Relaxed structures from a DFT study of La on Zn's site in ZnSe (F-43m)

They can include metastable forms and reference structures, such as a clean host or a free molecule. Learned potentials proposed many of the starting structures, and made any amorphous part.

A periodic cell (LaSe27Zn26, charge +1), relaxed in r2SCAN:
54
Lattice="-8.4998 0 8.4998 0 8.4998 8.4998 -8.4998 8.4998 0" pbc="T T T"
Zn -2.881 2.938 0.076
Zn -5.534 5.599 0.067
Zn -0.016 2.736 2.726
Zn -5.781 8.501 2.72
Zn -5.632 2.885 2.869
Zn -2.895 0.093 2.955
Zn -8.436 5.6 2.966
Se -4.212 4.294 4.289
Se -7.064 7.1 4.287
Se -9.897 9.952 4.297
Zn -5.544 0.093 5.606
Zn -8.427 2.938 5.621
Zn -11.331 5.673 5.67
Zn -5.621 5.712 5.701
Zn -8.499 8.51 5.695
Zn -5.679 11.326 5.661
Zn -11.291 11.412 5.709
Se -7.059 4.289 7.1
Se -9.918 7.082 7.082
Se -4.181 7.132 7.136
Se -7.077 9.927 7.103
Se -12.702 9.953 7.104
Se -9.855 12.851 7.146
La -0.518 7.892 7.981
Zn -5.774 2.737 8.483
Zn -8.499 5.7 8.502
Zn -11.305 8.51 8.501
Zn -5.661 8.542 8.535
Zn -8.469 11.35 8.532
Zn -11.473 14.059 8.596
Se -15.786 9.739 9.711
Se -9.9 4.288 9.943
Se -12.712 7.1 9.938
Se -7.077 7.101 9.923
Se -9.897 9.927 9.924
Se -12.867 12.634 9.922
Se -7.058 12.777 9.943
Se -4.239 9.948 9.95
Se -10.177 15.331 10.275
Zn -5.679 5.671 11.32
Zn -8.466 8.541 11.34
Zn -11.339 11.326 11.321
Zn -11.299 5.711 11.382
Se -12.862 9.918 12.637
Se -15.577 12.634 12.633
Se -12.756 15.571 12.744
Se -9.864 7.133 12.822
Se -7.051 9.947 12.763
Se -9.942 12.721 12.758
Zn -16.904 14.058 14.029
Zn -11.45 8.598 14.052
Se -15.223 15.33 15.325
Se -10.129 10.21 15.373
Se -12.743 12.721 15.56

A periodic cell (LaSe27Zn26, charge -1), relaxed in r2SCAN:
54
Lattice="-8.4998 0 8.4998 0 8.4998 8.4998 -8.4998 8.4998 0" pbc="T T T"
La -8.753 8.664 0.537
Zn -6.394 7.749 2.14
Zn -8.132 6.054 2.538
Zn -5.621 2.84 2.824
Zn -3.006 0.055 2.994
Se -4.212 4.233 4.272
Se -9.867 9.89 4.255
Se -7.018 7.055 4.529
Zn -8.471 2.97 5.542
Zn -11.222 5.652 5.607
Zn -5.725 0.034 5.722
Zn -11.299 11.326 5.676
Zn -5.587 5.645 5.773
Zn -8.456 8.498 5.759
Se -7.05 4.213 7.112
Se -9.912 7.091 7.125
Se -4.146 7.118 7.089
Se -12.73 9.909 7.097
Se -7.024 9.955 7.084
Se -9.881 12.742 7.102
Zn -2.901 5.582 8.473
Zn -8.459 5.681 8.49
Zn -11.315 8.516 8.541
Zn -5.629 8.51 8.471
Zn -8.468 11.307 8.521
Zn -14.125 11.358 8.508
Se -9.892 4.242 9.907
Se -12.684 7.009 9.864
Se -7.039 7.09 9.911
Se -9.908 9.936 9.942
Se -4.183 9.938 9.879
Se -12.736 12.709 9.942
Se -7.006 12.68 9.871
Se -15.271 10.233 10.291
Se -10.364 15.264 10.312
Zn -11.317 5.668 11.342
Zn -8.484 8.519 11.316
Zn -14.14 14.164 11.334
Zn -8.474 2.996 11.446
Zn -11.303 11.36 11.488
Se -12.804 9.843 12.601
Se -9.788 12.863 12.646
Se -9.901 7.092 12.741
Se -7.054 9.93 12.734
Se -15.548 12.821 12.854
Se -12.828 15.586 12.865
Zn -11.394 8.597 14.022
Zn -14.042 11.261 14.068
Zn -8.491 5.736 14.2
Se -9.988 10.084 15.356
Se -12.725 12.77 15.49
Se -15.58 15.611 15.621
Zn -11.33 11.423 16.9
Zn -14.121 14.132 16.943

A periodic cell (LaSe27Zn26, charge +1), relaxed in r2SCAN:
54
Lattice="-8.4998 0 8.4998 0 8.4998 8.4998 -8.4998 8.4998 0" pbc="T T T"
Zn -2.872 0.079 2.93
Zn -5.6 2.876 2.85
Zn -8.41 5.593 2.939
Se -4.182 4.29 4.27
Se -7.036 7.089 4.266
Se -9.876 9.944 4.272
Zn -5.517 0.076 5.584
Zn -8.406 2.935 5.59
Zn -5.587 5.707 5.686
Zn -8.477 8.501 5.665
Zn -11.265 11.405 5.689
Se -7.034 4.278 7.074
Se -9.896 7.071 7.053
Se -4.136 7.129 7.122
Se -12.677 9.941 7.08
Se -7.054 9.917 7.076
Se -9.828 12.853 7.129
La -0.613 7.799 7.851
Zn -5.783 2.687 8.456
Zn -11.36 2.938 8.544
Zn -14.014 5.594 8.539
Zn -8.476 5.689 8.473
Zn -11.279 8.499 8.478
Zn -5.631 8.541 8.512
Zn -8.435 11.347 8.509
Zn -11.464 14.031 8.606
Se -15.811 9.679 9.639
Se -9.877 4.279 9.915
Se -12.688 7.09 9.914
Se -7.051 7.092 9.895
Se -9.868 9.92 9.896
Se -4.208 9.944 9.927
Se -12.866 12.597 9.895
Se -7.027 12.768 9.925
Se -10.14 15.333 10.247
Zn -8.496 2.695 11.168
Zn -14.29 8.487 11.163
Zn -5.66 5.653 11.291
Zn -8.43 8.542 11.312
Zn -11.317 11.313 11.294
Zn -11.271 5.705 11.359
Se -12.861 9.906 12.589
Se -15.562 12.604 12.588
Se -7.02 9.942 12.744
Se -9.921 12.714 12.725
Se -12.736 15.555 12.711
Se -9.829 7.127 12.804
Zn -11.433 8.618 13.999
Zn -16.856 14.034 13.99
Zn -14.157 11.315 14.13
Zn -11.308 14.164 14.138
Se -10.107 10.21 15.349
Se -15.217 15.338 15.319
Se -12.727 12.717 15.527

A periodic cell (LaSe27Zn26, charge +1), relaxed in r2SCAN:
54
Lattice="-8.4998 0 8.4998 0 8.4998 8.4998 -8.4998 8.4998 0" pbc="T T T"
Zn -2.818 2.835 0.023
La -8.234 8.161 0.256
Zn -5.707 2.907 2.803
Zn -2.948 0.104 2.89
Zn -0.076 2.935 2.866
Se -4.285 4.296 4.224
Se -7.126 7.136 4.21
Se -9.949 9.957 4.239
Zn -5.611 0.102 5.554
Zn -2.869 2.894 5.641
Zn -5.702 5.719 5.63
Zn -8.487 2.842 5.682
Zn -11.339 5.702 5.666
Zn -8.537 8.55 5.662
Zn -5.687 11.351 5.666
Se -7.102 4.299 7.062
Se -9.935 7.114 7.074
Se -4.293 7.116 7.067
Se -7.11 9.944 7.073
Se -12.771 9.958 7.06
Se -9.943 12.797 7.068
Zn -5.642 2.937 8.437
Zn -2.971 5.621 8.443
Zn -8.516 5.716 8.492
Zn -11.348 8.549 8.471
Zn -5.706 8.535 8.495
Zn -8.533 11.364 8.473
Se -9.947 4.302 9.907
Se -12.8 7.13 9.879
Se -7.095 7.104 9.913
Se -9.934 9.945 9.895
Se -4.298 9.962 9.905
Se -12.777 12.743 9.927
Se -7.132 12.829 9.874
Se -15.407 10.174 10.1
Se -10.254 15.344 10.178
Zn -11.377 5.721 11.309
Zn -5.684 5.699 11.321
Zn -8.514 8.534 11.302
Zn -11.341 11.348 11.322
Zn -14.092 8.559 11.414
Zn -8.545 14.097 11.443
Se -9.938 7.116 12.72
Se -7.105 9.958 12.712
Se -15.581 12.741 12.723
Se -12.757 15.6 12.741
Se -12.704 9.944 12.807
Se -9.946 12.697 12.813
Zn -8.564 5.615 14.035
Zn -11.324 8.515 14.187
Se -15.322 15.339 15.246
Se -9.891 9.917 15.612
Se -12.684 12.691 15.561
Zn -14.062 14.089 16.956

A periodic cell (LaSe64Zn63, charge +1), relaxed in r2SCAN:
128
Lattice="-11.333 0 11.333 0 11.333 11.333 -11.333 11.333 0" pbc="T T T"
Zn -2.944 2.956 0.044
Zn -5.665 5.652 0.017
Zn -8.362 8.374 0.04
Zn -0.03 2.743 2.745
Zn -8.589 11.3 2.743
Zn -2.837 5.683 2.846
Zn -5.646 8.49 2.844
Zn -5.675 2.852 2.855
Zn -8.479 5.656 2.854
Zn -2.953 0.044 2.971
Zn -11.292 8.373 2.971
Se -4.244 4.257 4.261
Se -7.072 7.085 4.261
Se -9.918 9.896 4.267
Se -12.763 12.747 4.27
Zn -0.029 5.58 5.581
Zn -5.749 11.298 5.583
Zn -8.537 14.125 5.624
Zn -5.668 0.016 5.664
Zn -2.838 2.849 5.689
Zn -8.477 2.852 5.657
Zn -11.315 5.653 5.668
Zn -5.655 5.676 5.677
Zn -8.489 8.491 5.686
Zn -11.351 11.314 5.675
Se -7.071 4.258 7.088
Se -9.919 7.076 7.084
Se -4.232 7.099 7.1
Se -12.767 9.894 7.077
Se -7.077 9.909 7.101
Se -15.582 12.746 7.084
Se -9.932 12.731 7.081
Se -12.751 15.59 7.103
Zn -8.361 0.044 8.379
Zn -11.288 2.956 8.388
Zn -5.644 2.849 8.494
Zn -8.486 5.683 8.495
Zn -2.817 5.698 8.515
Zn -11.344 8.492 8.495
Zn -5.643 8.512 8.514
Zn -14.171 11.321 8.494
Zn -8.514 11.327 8.501
Zn -11.338 14.152 8.501
Zn -5.71 14.162 8.482
Zn -8.497 16.95 8.481
Se -9.915 4.261 9.903
Se -12.766 7.07 9.899
Se -7.076 7.095 9.915
Se -15.588 9.894 9.899
Se -9.928 9.905 9.91
Se -18.395 12.748 9.902
Se -12.755 12.734 9.91
Se -7.09 12.737 9.918
Se -15.563 15.59 9.914
Se -9.923 15.572 9.917
Se -4.186 9.945 9.952
Se -12.712 18.484 9.954
La -0.511 10.791 10.821
Zn -8.587 2.743 11.302
Zn -5.751 5.58 11.304
Zn -11.35 5.671 11.315
Zn -14.171 8.491 11.322
Zn -8.513 8.5 11.328
Zn -16.991 11.314 11.314
Zn -11.338 11.325 11.327
Zn -14.164 14.153 11.327
Zn -8.504 14.16 11.338
Zn -11.318 16.988 11.348
Zn -5.677 11.347 11.35
Zn -14.307 19.698 11.428
Se -21.413 12.585 12.585
Se -12.762 4.261 12.75
Se -15.581 7.075 12.747
Se -9.931 7.075 12.734
Se -18.398 9.896 12.747
Se -12.755 9.905 12.738
Se -7.09 9.912 12.744
Se -15.584 12.731 12.734
Se -9.921 12.739 12.745
Se -18.496 15.497 12.711
Se -12.748 15.572 12.743
Se -4.255 12.758 12.765
Se -7.087 15.573 12.756
Se -15.696 18.297 12.775
Se -9.902 18.407 12.763
Se -13.011 20.987 13.101
Zn -8.538 5.622 14.128
Zn -17.042 14.125 14.129
Zn -11.337 8.499 14.152
Zn -5.714 8.479 14.169
Zn -14.164 11.327 14.152
Zn -8.502 11.337 14.163
Zn -11.328 14.16 14.161
Zn -14.184 16.95 14.169
Se -18.496 12.703 15.502
Se -21.287 15.497 15.502
Se -15.629 15.541 15.55
Se -18.449 18.361 15.549
Se -12.75 7.095 15.589
Se -15.565 9.908 15.588
Se -9.921 9.912 15.575
Se -12.748 12.737 15.576
Se -7.085 12.751 15.58
Se -9.91 15.573 15.579
Se -12.785 18.336 15.626
Se -15.651 21.208 15.623
Zn -14.151 8.511 17.023
Zn -8.497 8.479 16.952
Zn -11.315 11.346 16.988
Zn -14.183 14.162 16.955
Zn -17.022 16.971 16.976
Zn -14.183 19.81 17.005
Se -15.694 12.765 18.305
Se -21.223 18.297 18.302
Se -18.376 21.208 18.348
Se -9.9 12.758 18.41
Se -18.449 15.541 18.369
Se -12.784 15.608 18.353
Se -15.607 18.381 18.392
Se -12.713 9.945 18.48
Zn -14.298 11.421 19.701
Zn -22.571 19.697 19.692
Zn -14.182 16.998 19.816
Zn -16.994 19.81 19.815
Se -12.993 13.072 21.005
Se -20.897 20.987 20.987
Se -15.646 15.608 21.214
Se -18.372 18.335 21.213

A periodic cell (LaSe64Zn63, charge +1), relaxed in r2SCAN:
128
Lattice="-11.333 0 11.333 0 11.333 11.333 -11.333 11.333 0" pbc="T T T"
Zn -2.83 2.829 0.032
Zn -5.617 5.616 0.022
La -11.088 11.021 0.234
Zn -5.685 2.848 2.839
Zn -8.503 5.681 2.828
Zn -2.843 5.681 2.839
Zn -5.671 8.501 2.828
Zn -2.957 0.04 2.943
Zn -0.039 2.937 2.932
Se -4.255 4.253 4.247
Se -7.09 7.091 4.241
Se -9.933 9.927 4.225
Se -12.759 12.751 4.256
Zn -8.492 2.848 5.646
Zn -2.841 8.491 5.65
Zn -5.664 0.019 5.665
Zn -2.847 2.847 5.675
Zn -11.309 5.618 5.712
Zn -5.67 5.673 5.661
Zn -0.018 5.652 5.658
Zn -14.166 8.487 5.696
Zn -8.504 8.502 5.66
Zn -11.341 11.338 5.679
Zn -5.625 11.304 5.707
Zn -8.488 14.159 5.693
Se -7.084 4.254 7.076
Se -9.915 7.089 7.081
Se -4.253 7.084 7.078
Se -12.747 9.912 7.087
Se -7.093 9.91 7.083
Se -9.917 12.742 7.088
Se -15.579 12.75 7.085
Se -12.752 15.576 7.087
Zn -8.385 0.039 8.372
Zn -0.032 8.382 8.37
Zn -11.299 2.83 8.501
Zn -5.656 2.848 8.483
Zn -14.147 5.649 8.517
Zn -8.492 5.681 8.488
Zn -2.845 5.66 8.487
Zn -16.966 8.486 8.498
Zn -11.33 8.502 8.506
Zn -5.682 8.492 8.49
Zn -14.162 11.336 8.502
Zn -8.503 11.329 8.508
Zn -2.83 11.301 8.502
Zn -5.651 14.143 8.517
Zn -11.336 14.162 8.504
Zn -8.488 16.963 8.498
Se -9.906 4.261 9.915
Se -12.743 7.08 9.922
Se -7.084 7.08 9.917
Se -15.576 9.912 9.918
Se -9.913 9.91 9.922
Se -4.264 9.903 9.918
Se -12.745 12.742 9.919
Se -7.084 12.74 9.924
Se -18.408 12.751 9.905
Se -15.577 15.576 9.912
Se -9.917 15.576 9.921
Se -12.753 18.414 9.911
Zn -8.4 2.937 11.292
Zn -11.326 5.678 11.339
Zn -5.672 5.654 11.313
Zn -2.96 8.384 11.299
Zn -14.158 8.501 11.335
Zn -8.499 8.497 11.337
Zn -16.985 11.338 11.324
Zn -11.329 11.329 11.335
Zn -5.681 11.325 11.342
Zn -14.161 14.162 11.329
Zn -8.502 14.159 11.337
Zn -11.338 16.989 11.327
Se -15.583 7.088 12.75
Se -18.439 9.925 12.731
Se -15.576 12.742 12.747
Se -12.744 15.576 12.747
Se -9.933 18.448 12.731
Se -12.75 4.26 12.759
Se -9.907 7.076 12.757
Se -12.742 9.909 12.752
Se -7.08 9.904 12.758
Se -9.913 12.741 12.752
Se -4.267 12.749 12.759
Se -18.368 15.605 12.775
Se -7.095 15.585 12.751
Se -15.628 18.347 12.776
Se -21.02 13.022 12.977
Se -13.064 20.984 13.014
Zn -11.328 8.497 14.166
Zn -14.157 11.329 14.162
Zn -8.498 11.329 14.166
Zn -16.971 14.16 14.176
Zn -11.328 14.159 14.162
Zn -19.825 17.002 14.172
Zn -14.166 16.964 14.175
Zn -17.009 19.82 14.173
Zn -19.731 11.356 14.267
Zn -11.363 19.72 14.286
Se -12.747 7.079 15.58
Se -15.582 9.91 15.572
Se -9.906 9.904 15.583
Se -12.74 12.74 15.58
Se -7.084 12.748 15.58
Se -21.222 15.604 15.629
Se -15.566 15.557 15.607
Se -9.913 15.586 15.569
Se -18.403 18.394 15.593
Se -15.622 21.218 15.638
Se -18.345 12.756 15.652
Se -12.767 18.331 15.661
Zn -11.323 11.325 16.983
Zn -14.148 14.144 17.013
Zn -16.988 16.983 17.009
Zn -19.823 19.82 16.987
Se -12.746 9.902 18.4
Se -15.556 12.729 18.442
Se -9.905 12.748 18.397
Se -12.737 15.548 18.444
Se -18.39 15.557 18.43
Se -21.22 18.345 18.368
Se -15.565 18.383 18.431
Se -18.356 21.217 18.372
Se -20.979 20.981 20.929
Se -18.333 18.328 21.229
Se -12.745 12.745 21.253
Se -15.552 15.546 21.26
Zn -19.709 19.716 22.633

A periodic cell (LaSe64Zn63, charge +1), relaxed in r2SCAN:
128
Lattice="-11.333 0 11.333 0 11.333 11.333 -11.333 11.333 0" pbc="T T T"
Zn -2.953 2.955 0.04
Zn -8.368 8.37 0.037
Zn -0.037 2.718 2.722
Zn -8.617 11.298 2.721
Zn -2.843 5.68 2.843
Zn -5.654 8.488 2.841
Zn -5.68 2.85 2.854
Zn -8.483 5.653 2.853
Zn -2.962 0.04 2.969
Zn -11.297 8.369 2.969
Se -4.248 4.255 4.261
Se -7.076 7.081 4.261
Se -9.925 9.892 4.264
Se -12.771 12.742 4.266
Zn -0.039 5.57 5.572
Zn -5.762 11.292 5.573
Zn -8.547 14.119 5.614
Zn -5.674 0.011 5.662
Zn -8.482 2.849 5.655
Zn -2.844 2.844 5.687
Zn -5.66 5.673 5.678
Zn -8.494 8.488 5.684
Zn -2.823 8.51 5.69
Zn -11.361 11.307 5.67
Se -7.076 4.254 7.088
Se -9.924 7.072 7.081
Se -4.236 7.097 7.101
Se -12.775 9.888 7.074
Se -7.082 9.905 7.1
Se -15.589 12.741 7.082
Se -9.94 12.725 7.076
Se -12.758 15.586 7.103
Zn -8.368 0.039 8.376
Zn -11.294 2.953 8.383
Zn -5.651 2.842 8.495
Zn -8.493 5.679 8.494
Zn -2.822 5.697 8.516
Zn -11.351 8.487 8.491
Zn -5.645 8.51 8.515
Zn -14.178 11.316 8.491
Zn -8.521 11.323 8.498
Zn -11.343 14.147 8.498
Zn -5.719 14.161 8.477
Zn -8.503 16.945 8.478
Se -9.922 4.255 9.9
Se -12.774 7.065 9.894
Se -7.081 7.093 9.913
Se -15.596 9.888 9.894
Se -9.935 9.901 9.906
Se -18.404 12.741 9.9
Se -12.761 12.729 9.907
Se -7.096 12.734 9.914
Se -15.567 15.586 9.913
Se -9.93 15.569 9.915
Se -4.183 9.945 9.953
Se -12.714 18.49 9.957
La -0.581 10.726 10.759
Zn -8.616 2.716 11.301
Zn -5.764 5.569 11.299
Zn -11.359 5.664 11.31
Zn -14.178 8.486 11.318
Zn -8.521 8.495 11.325
Zn -17 11.305 11.31
Zn -11.345 11.321 11.324
Zn -5.682 11.345 11.349
Zn -14.17 14.145 11.325
Zn -8.509 14.157 11.335
Zn -11.323 16.986 11.348
Zn -5.671 16.984 11.347
Zn -14.319 19.69 11.444
Se -21.451 12.55 12.552
Se -12.77 4.256 12.746
Se -15.588 7.072 12.744
Se -9.939 7.069 12.729
Se -18.407 9.892 12.745
Se -12.762 9.9 12.733
Se -7.096 9.908 12.74
Se -15.593 12.724 12.729
Se -9.926 12.736 12.742
Se -18.514 15.481 12.701
Se -12.755 15.567 12.74
Se -4.262 12.757 12.763
Se -7.092 15.57 12.754
Se -15.71 18.285 12.774
Se -9.907 18.403 12.762
Se -13.015 20.985 13.104
Zn -8.548 5.61 14.122
Zn -11.343 8.495 14.147
Zn -14.17 11.322 14.147
Zn -17.055 14.118 14.122
Zn -5.723 8.473 14.167
Zn -8.508 11.334 14.16
Zn -11.333 14.156 14.159
Zn -14.191 16.944 14.167
Se -18.513 12.693 15.49
Se -21.302 15.482 15.489
Se -15.639 15.534 15.543
Se -18.461 18.354 15.543
Se -12.757 7.094 15.587
Se -15.569 9.904 15.586
Se -9.928 9.908 15.572
Se -12.754 12.733 15.573
Se -7.09 12.748 15.578
Se -9.915 15.57 15.576
Se -12.793 18.332 15.622
Se -15.659 21.202 15.619
Zn -8.503 8.473 16.948
Zn -14.191 14.16 16.95
Zn -11.319 11.344 16.986
Zn -17.033 16.964 16.97
Zn -11.322 16.983 16.998
Zn -14.192 19.805 17.001
Se -15.709 12.764 18.293
Se -12.792 15.604 18.348
Se -21.23 18.286 18.293
Se -18.383 21.203 18.344
Se -9.905 12.755 18.406
Se -18.46 15.535 18.363
Se -15.618 18.375 18.385
Se -12.716 9.945 18.486
Zn -14.309 11.436 19.692
Zn -22.561 19.69 19.685
Zn -14.191 16.994 19.811
Zn -17.001 19.805 19.811
Se -12.996 13.071 21.005
Se -20.904 20.988 20.991
Se -15.654 15.605 21.209
Se -18.38 18.332 21.209

A periodic cell (LaSe27Zn26, charge +1), relaxed in r2SCAN:
54
Lattice="-8.4998 0 8.4998 0 8.4998 8.4998 -8.4998 8.4998 0" pbc="T T T"
Zn -2.868 2.862 0.022
Zn -0.064 2.875 2.839
Zn -2.93 0.051 2.88
Se -4.268 4.257 4.223
Se -7.113 7.085 4.22
Se -9.937 9.914 4.231
Zn -5.597 0.074 5.568
Zn -8.46 2.855 5.623
Zn -2.85 2.852 5.633
Zn -5.684 5.678 5.63
Zn -2.874 8.492 5.624
Zn -8.528 8.502 5.653
Zn -5.69 11.315 5.652
Se -7.096 4.268 7.054
Se -9.933 7.076 7.06
Se -4.276 7.084 7.061
Se -12.75 9.926 7.063
Se -7.106 9.907 7.063
Se -9.926 12.757 7.061
Zn -5.657 2.874 8.43
Zn -2.966 5.569 8.434
Zn -8.516 5.681 8.477
Zn -11.337 8.503 8.469
Zn -5.699 8.502 8.484
Zn -8.52 11.324 8.472
La -8.473 16.679 8.535
Se -9.936 4.268 9.897
Se -12.771 7.087 9.883
Se -7.095 7.074 9.898
Se -9.927 9.908 9.89
Se -4.281 9.919 9.894
Se -12.797 12.699 9.912
Se -7.112 12.764 9.879
Se -15.483 10.065 10.009
Se -10.245 15.278 10.18
Zn -11.357 5.681 11.311
Zn -5.689 5.666 11.307
Zn -8.508 8.501 11.296
Zn -11.34 11.316 11.305
Zn -5.684 11.358 11.304
Zn -14.142 8.497 11.351
Zn -8.505 14.072 11.414
Se -9.93 7.087 12.721
Se -12.756 9.914 12.736
Se -7.093 9.92 12.71
Se -15.583 12.7 12.7
Se -12.764 15.563 12.732
Se -9.947 12.691 12.772
Zn -8.545 5.581 14.033
Zn -11.342 14.166 14.153
Se -15.317 15.309 15.266
Se -10.011 10.011 15.492
Se -12.73 12.696 15.546
Zn -14.085 14.083 16.987

A periodic cell (LaSe64Zn63, charge +1), relaxed in r2SCAN:
128
Lattice="-11.333 0 11.333 0 11.333 11.333 -11.333 11.333 0" pbc="T T T"
Zn -2.887 2.887 0.034
Zn -5.644 5.641 0.021
Zn -8.388 8.395 0.006
Zn -5.68 2.844 2.841
Zn -8.497 5.668 2.835
Zn -2.843 5.682 2.841
Zn -5.662 8.496 2.836
Zn -2.945 0.031 2.94
Zn -0.034 2.911 2.906
Zn -11.328 8.39 2.947
Zn -8.427 11.321 2.906
Se -4.252 4.252 4.249
Se -7.086 7.086 4.247
Se -9.925 9.913 4.246
Se -12.757 12.748 4.255
Zn -5.667 0.019 5.667
Zn -8.49 2.845 5.652
Zn -2.845 2.844 5.675
Zn -11.311 5.64 5.691
Zn -0.023 5.65 5.651
Zn -5.668 5.671 5.664
Zn -14.168 8.49 5.687
Zn -8.498 8.496 5.67
Zn -2.84 8.495 5.657
Zn -11.339 11.333 5.679
Zn -5.66 11.309 5.673
Zn -8.499 14.16 5.679
Se -7.083 4.252 7.08
Se -9.916 7.086 7.084
Se -4.25 7.085 7.082
Se -12.751 9.912 7.085
Se -7.09 9.912 7.086
Se -15.58 12.749 7.085
Se -9.92 12.745 7.085
Se -12.754 15.578 7.087
Zn -8.394 0.035 8.391
Zn -11.298 2.887 8.446
Zn -0.021 8.392 8.384
Zn -2.889 11.312 8.445
Zn -5.655 2.846 8.487
Zn -14.161 5.668 8.506
Zn -8.492 5.682 8.489
Zn -2.841 5.664 8.49
Zn -16.981 8.491 8.499
Zn -11.332 8.503 8.503
Zn -5.677 8.495 8.492
Zn -14.165 11.334 8.501
Zn -8.505 11.332 8.504
Zn -11.337 14.163 8.502
Zn -5.672 14.157 8.503
Zn -8.497 16.974 8.497
Se -9.911 4.261 9.912
Se -12.749 7.082 9.917
Se -7.086 7.085 9.916
Se -15.581 9.912 9.915
Se -9.918 9.914 9.918
Se -4.256 9.909 9.92
Se -18.407 12.75 9.908
Se -12.749 12.745 9.917
Se -7.086 12.744 9.919
Se -15.577 15.579 9.912
Se -9.919 15.578 9.918
Se -12.75 18.419 9.917
Zn -8.426 2.911 11.297
Zn -5.684 5.648 11.31
Zn -11.332 5.681 11.333
Zn -2.953 8.388 11.311
Zn -14.163 8.503 11.334
Zn -8.503 8.502 11.332
Zn -16.986 11.334 11.327
Zn -11.333 11.333 11.333
Zn -5.682 11.33 11.337
Zn -14.164 14.163 11.329
Zn -8.504 14.162 11.335
Zn -11.335 16.988 11.331
La -11.291 22.461 11.387
Se -15.582 7.086 12.749
Se -18.418 9.914 12.742
Se -12.748 9.914 12.749
Se -15.581 12.745 12.747
Se -9.916 12.744 12.75
Se -12.748 15.578 12.748
Se -9.923 18.425 12.743
Se -12.753 4.261 12.754
Se -9.915 7.082 12.75
Se -7.085 9.91 12.752
Se -4.261 12.746 12.757
Se -18.391 15.598 12.765
Se -7.091 15.58 12.752
Se -15.638 18.349 12.77
Se -21.076 12.941 12.921
Se -13.034 20.983 13.019
Zn -8.502 5.673 14.164
Zn -11.334 8.502 14.163
Zn -5.684 8.491 14.168
Zn -14.162 11.332 14.162
Zn -8.502 11.333 14.164
Zn -16.988 14.16 14.168
Zn -11.331 14.162 14.163
Zn -14.169 16.972 14.17
Se -12.75 7.085 15.581
Se -15.58 9.912 15.577
Se -9.914 9.91 15.582
Se -12.747 12.744 15.581
Se -7.086 12.748 15.58
Se -18.382 12.752 15.618
Se -21.235 15.598 15.609
Se -15.583 15.567 15.591
Se -9.914 15.581 15.575
Se -12.768 18.346 15.643
Se -18.415 18.4 15.586
Se -15.629 21.22 15.631
Zn -8.499 8.492 16.984
Zn -11.328 11.331 16.985
Zn -14.163 14.156 16.995
Zn -16.999 16.99 17.001
Se -12.746 9.91 18.41
Se -15.601 12.747 18.399
Se -9.908 12.748 18.404
Se -18.41 15.568 18.417
Se -12.758 15.584 18.407
Se -21.231 18.352 18.364
Se -15.581 18.397 18.42
Se -18.37 21.222 18.373
Se -20.985 20.992 20.973
Se -12.875 12.882 21.124
Se -15.593 15.584 21.242
Se -18.359 18.349 21.232

A periodic cell (LaSe27Zn26, charge +1), relaxed in HSE06:
54
Lattice="-8.4998 0 8.4998 0 8.4998 8.4998 -8.4998 8.4998 0" pbc="T T T"
Zn -2.884 2.946 0.075
Zn -0.02 2.727 2.717
Zn -5.787 8.493 2.713
Zn -5.631 2.885 2.871
Zn -2.894 0.092 2.961
Zn -8.435 5.602 2.969
Se -4.21 4.296 4.291
Se -7.06 7.098 4.291
Se -9.9 9.956 4.301
Zn -5.539 0.092 5.606
Zn -8.427 2.945 5.617
Zn -11.329 5.674 5.672
Zn -5.612 5.719 5.707
Zn -8.499 8.512 5.694
Zn -5.678 11.324 5.663
Zn -11.285 11.418 5.715
Se -7.056 4.292 7.096
Se -9.918 7.083 7.083
Se -4.164 7.138 7.143
Se -7.077 9.926 7.106
Se -12.699 9.956 7.101
Se -9.85 12.864 7.151
La -0.525 7.902 7.975
Zn -5.784 2.728 8.479
Zn -8.498 5.698 8.502
Zn -11.306 8.512 8.502
Zn -5.659 8.543 8.537
Zn -8.466 11.354 8.534
Zn -14.031 5.602 8.568
Zn -11.489 14.039 8.608
Se -15.794 9.721 9.703
Se -9.904 4.292 9.946
Se -12.708 7.098 9.942
Se -7.077 7.102 9.923
Se -9.894 9.926 9.924
Se -12.88 12.619 9.929
Se -7.055 12.781 9.947
Se -4.234 9.948 9.952
Se -10.175 15.331 10.269
Zn -5.68 5.673 11.32
Zn -8.464 8.543 11.342
Zn -11.338 11.324 11.322
Zn -11.292 5.719 11.39
Se -12.876 9.918 12.624
Se -15.571 12.62 12.621
Se -12.755 15.563 12.745
Se -9.857 7.139 12.838
Se -7.049 9.948 12.768
Se -9.944 12.724 12.755
Zn -11.467 8.608 14.034
Zn -16.892 14.038 14.012
Se -15.231 15.33 15.327
Se -10.138 10.217 15.364
Se -12.745 12.724 15.557

A periodic cell (LaSe27Zn26, net moment 1 μB), relaxed in HSE06:
54
Lattice="-8.4998 0 8.4998 0 8.4998 8.4998 -8.4998 8.4998 0" pbc="T T T"
La -7.683 7.81 0.807
Zn -5.708 2.941 2.792
Zn -2.94 0.089 2.892
Se -4.293 4.349 4.206
Se -7.223 7.134 4.206
Se -9.956 9.987 4.237
Zn -5.607 0.088 5.561
Zn -2.88 2.926 5.623
Zn -5.735 5.768 5.6
Zn -5.674 11.294 5.628
Zn -8.574 8.551 5.671
Zn -8.508 2.689 5.825
Se -7.115 4.321 7.019
Se -12.764 9.984 7.048
Se -9.937 7.091 7.062
Se -4.294 7.128 7.054
Se -7.127 9.945 7.079
Se -9.946 12.818 7.055
Zn -5.622 3.018 8.4
Zn -2.934 5.674 8.449
Zn -11.327 8.549 8.429
Zn -11.172 2.687 8.492
Zn -8.506 5.702 8.492
Zn -5.698 8.536 8.495
Zn -8.527 11.41 8.472
Se -12.791 7.131 9.779
Se -9.978 4.321 9.885
Se -7.084 7.093 9.916
Se -9.919 9.945 9.875
Se -4.293 9.966 9.908
Se -12.728 12.765 9.931
Se -7.13 12.902 9.871
Se -15.421 10.406 10.079
Se -10.218 15.385 10.16
Zn -5.672 5.676 11.331
Zn -11.395 5.766 11.265
Zn -8.503 8.535 11.304
Zn -14.152 8.632 11.346
Zn -11.372 11.294 11.326
Zn -8.601 3.018 11.378
Zn -8.674 14.034 11.535
Se -9.942 7.124 12.708
Se -7.089 9.967 12.707
Se -12.679 9.867 12.821
Se -15.571 12.764 12.772
Se -12.738 15.569 12.76
Se -9.964 12.56 12.884
Zn -8.548 5.674 14.073
Zn -11.331 14.146 14.167
Zn -11.199 8.548 14.299
Se -15.331 15.381 15.285
Se -12.612 12.557 15.534
Se -9.654 9.662 15.846
Zn -13.959 14.027 16.831
